Computed properties of CdTe5 (Pmna)

CdTe5 was built from CdSe5 (Pmn21; itself made from CdSO4 by substitution) by replacing Se by Te.

How was it computed?
The DFT code relaxed the cell in PBE+D3(BJ), with the DFT code's soft PAW datasets, plane waves to 420 eV, Gaussian smearing of 0.1 eV.

Computing times, on virtual CPUs of a shared Intel Xeon (Granite Rapids) server
Method | k-points | One run
PBE+D3(BJ) | 4×4×5 | 1.8 min on 2 CPUs
r2SCAN+D4 | 4×4×5 | 4.1 min on 2 CPUs
One run is the wall time to compute the 12-atom cell from scratch, at fixed geometry with those k-points, plus any analysis of its bands, orbitals and charges, which differs between methods.

An atom moved by 1.6 Å as the cell relaxed, so its bonds may not be those that it was built with. The cell's proportions changed by 38% as it relaxed. A machine-learned potential finds that this structure, once disturbed, distorts and gains at least 20 meV per atom. The density of states is a broadened average over interpolated bands, and can be 20% or more from the value at the Fermi level itself.

What does the calculation predict?
Method | Formation energy (eV/atom) | Volume per atom (Å³) | Density of states within 0.4 eV of E_F (states/eV per atom)
PBE+D3(BJ) | 0.077 | 31.18 | 0.46

It has no band gap in PBE+D3(BJ), and the states at the Fermi level are mainly Te p.

What is known of its stability?
In PBE+D3(BJ) it is unstable against its elements.

Where are the atoms?
The crystal is orthorhombic (Pmna). Its primitive cell in JSON:
{"lattice_angstrom": [[7.969, 0.0, 0.0], [0.0, 6.0232, 0.0], [0.0, 0.0, 7.795]], "species": ["Te", "Te", "Te", "Te", "Te", "Te", "Te", "Te", "Te", "Te", "Cd", "Cd"], "fractional": [[0.75, 0.7305, 0.4826], [0.75, 0.2695, 0.9826], [0.25, 0.2695, 0.9826], [0.25, 0.7305, 0.4826], [0.0, 0.2464, 0.6976], [0.5, 0.7536, 0.1976], [0.0, 0.0, 0.2326], [0.5, 0.0, 0.7326], [0.5, 0.2464, 0.2676], [0.0, 0.7536, 0.7676], [0.5, 0.5, 0.7326], [0.0, 0.5, 0.2326]]}